Relaxed structures: MgSe

In MgSe, one Se atom in 18 was replaced by S, Cl or Te. All runs used one cell of 36 atoms, in which the atoms and the lattice relaxed.

S substituting for Se in MgSe (P63mc), 1 in 18, relaxed in r2SCAN (VASP):
{"group": "R3m", "cell": {"a": 12.615, "c": 20.353}, "sites": [["Mg", "3a", 0, 0, 0.0512], ["Mg", "3a", 0, 0, 0.3898], ["Mg", "3a", 0, 0, 0.7225], ["Mg", "9b", 0.215, 0.1075, 0.8914], ["Mg", "9b", 0.2216, 0.1108, 0.2222], ["Mg", "9b", 0.222, 0.444, 0.223], ["Mg", "18c", 0.0005, 0.3336, 0.3897], ["S", "3a", 0, 0, 0.9296], ["Se", "3a", 0, 0, 0.2634], ["Se", "3a", 0, 0, 0.5965], ["Se", "9b", 0.2206, 0.1103, 0.0954], ["Se", "9b", 0.2212, 0.1106, 0.7645], ["Se", "9b", 0.2221, 0.4443, 0.0968], ["Se", "18c", 0.0002, 0.3321, 0.9298]]}

S substituting for Se in MgSe (P63mc), 1 in 18, relaxed in PBEsol (VASP):
{"group": "R3m", "cell": {"a": 12.626, "c": 20.28}, "sites": [["Mg", "3a", 0, 0, 0.0512], ["Mg", "3a", 0, 0, 0.3901], ["Mg", "3a", 0, 0, 0.7226], ["Mg", "9b", 0.2148, 0.1074, 0.8917], ["Mg", "9b", 0.2216, 0.1108, 0.2223], ["Mg", "9b", 0.222, 0.444, 0.2232], ["Mg", "18c", 0.0006, 0.3337, 0.3899], ["S", "3a", 0, 0, 0.9294], ["Se", "3a", 0, 0, 0.2633], ["Se", "3a", 0, 0, 0.5962], ["Se", "9b", 0.2205, 0.1102, 0.0952], ["Se", "9b", 0.2212, 0.1106, 0.7644], ["Se", "9b", 0.2221, 0.4442, 0.0965], ["Se", "18c", 0.0001, 0.332, 0.9296]]}

Cl substituting for Se in MgSe (P63mc), 1 in 18, relaxed in r2SCAN (VASP):
{"group": "R3m", "cell": {"a": 12.666, "c": 20.522}, "sites": [["Cl", "3a", 0, 0, 0.6009], ["Mg", "3a", 0, 0, 0.0554], ["Mg", "3a", 0, 0, 0.3887], ["Mg", "3a", 0, 0, 0.7287], ["Mg", "9b", 0.2205, 0.441, 0.2209], ["Mg", "9b", 0.2219, 0.4438, 0.5555], ["Mg", "9b", 0.222, 0.444, 0.89], ["Mg", "18c", 0.0013, 0.3345, 0.7226], ["Se", "3a", 0, 0, 0.2633], ["Se", "3a", 0, 0, 0.9291], ["Se", "9b", 0.2216, 0.1108, 0.4294], ["Se", "9b", 0.2216, 0.4432, 0.4294], ["Se", "9b", 0.2216, 0.1108, 0.0973], ["Se", "18c", 0.0003, 0.3323, 0.5968]]}

Cl substituting for Se in MgSe (P63mc), 1 in 18, relaxed in PBEsol (VASP):
{"group": "R3m", "cell": {"a": 12.682, "c": 20.445}, "sites": [["Cl", "3a", 0, 0, 0.9334], ["Mg", "3a", 0, 0, 0.0622], ["Mg", "3a", 0, 0, 0.3889], ["Mg", "3a", 0, 0, 0.7217], ["Mg", "9b", 0.2206, 0.4412, 0.5547], ["Mg", "9b", 0.2219, 0.4439, 0.2235], ["Mg", "9b", 0.222, 0.444, 0.8889], ["Mg", "18c", 0.0001, 0.332, 0.3896], ["Se", "3a", 0, 0, 0.2621], ["Se", "3a", 0, 0, 0.5961], ["Se", "9b", 0.2212, 0.1106, 0.7627], ["Se", "9b", 0.2215, 0.1108, 0.4304], ["Se", "9b", 0.2216, 0.4431, 0.7623], ["Se", "18c", 0.0004, 0.3324, 0.9301]]}

Te substituting for Se in MgSe (P63mc), 1 in 18, relaxed in r2SCAN (VASP):
{"group": "R3m", "cell": {"a": 12.705, "c": 20.521}, "sites": [["Mg", "3a", 0, 0, 0.0657], ["Mg", "3a", 0, 0, 0.3888], ["Mg", "3a", 0, 0, 0.7232], ["Mg", "9b", 0.2161, 0.4323, 0.5529], ["Mg", "9b", 0.2215, 0.4431, 0.8908], ["Mg", "9b", 0.2216, 0.1108, 0.5558], ["Mg", "18c", 0.0002, 0.3327, 0.0557], ["Se", "3a", 0, 0, 0.2628], ["Se", "3a", 0, 0, 0.5966], ["Se", "9b", 0.2207, 0.4415, 0.7655], ["Se", "9b", 0.2214, 0.4428, 0.4278], ["Se", "9b", 0.2221, 0.111, 0.4295], ["Se", "18c", 0.0024, 0.3339, 0.2634], ["Te", "3a", 0, 0, 0.9313]]}

Te substituting for Se in MgSe (P63mc), 1 in 18, relaxed in PBEsol (VASP):
{"group": "R3m", "cell": {"a": 12.714, "c": 20.445}, "sites": [["Mg", "3a", 0, 0, 0.0663], ["Mg", "3a", 0, 0, 0.3888], ["Mg", "3a", 0, 0, 0.7236], ["Mg", "9b", 0.2162, 0.4325, 0.5529], ["Mg", "9b", 0.2215, 0.443, 0.891], ["Mg", "9b", 0.2215, 0.1108, 0.556], ["Mg", "18c", 0.0003, 0.3327, 0.0559], ["Se", "3a", 0, 0, 0.2624], ["Se", "3a", 0, 0, 0.5965], ["Se", "9b", 0.2207, 0.4414, 0.7653], ["Se", "9b", 0.2214, 0.4428, 0.4275], ["Se", "9b", 0.2219, 0.111, 0.4293], ["Se", "18c", 0.0024, 0.3339, 0.2632], ["Te", "3a", 0, 0, 0.9313]]}
